Tetragonal ScB5P from first principles

This crystal was modelled from SmB5P (P4mm; itself made from SmB6 by substitution) by replacing Sm by Sc.

We optimised the atoms and lattice with plane-wave PBE in VASP, keeping the symmetry.

Computing times, on virtual CPUs of a shared server
Method | k-points | One run
PBE (VASP) | 9×9×8 | 52 s on 1 CPU
r2SCAN (VASP) | 9×9×8 | 2.2 min on 1 CPU
One run is the wall time to compute the 7-atom cell from scratch, at fixed geometry with those k-points, plus any analysis of its bands, orbitals and charges, which differs between methods.

A machine-learned potential finds that this structure, once disturbed, distorts and gains at least 65 meV per atom. The density of states is a broadened average over interpolated bands, and can be 20% or more from the value at the Fermi level itself. The formation energy's elemental references include orthorhombic P.

Tetragonal, P4mm (No. 99), with a = 4.104 Å, c = 4.993 Å
B 1b (1/2, 1/2, 0.204), 4f (0.197, 1/2, 0.449)
P 1b (1/2, 1/2, 0.797)
Sc 1a (0, 0, 0.202)

Formation energy (eV/atom): PBE gives 0.036
Volume per atom (Å³): PBE gives 12.01
Density of states at E_F (states/eV per atom): PBE gives 0.31

It has no band gap in PBE, and the states at the Fermi level are mainly Sc d and B p. The machine-learned potential MACE-MPA-0 has no result, as it relaxes the crystal to another structure.

In PBE it is unstable against its elements.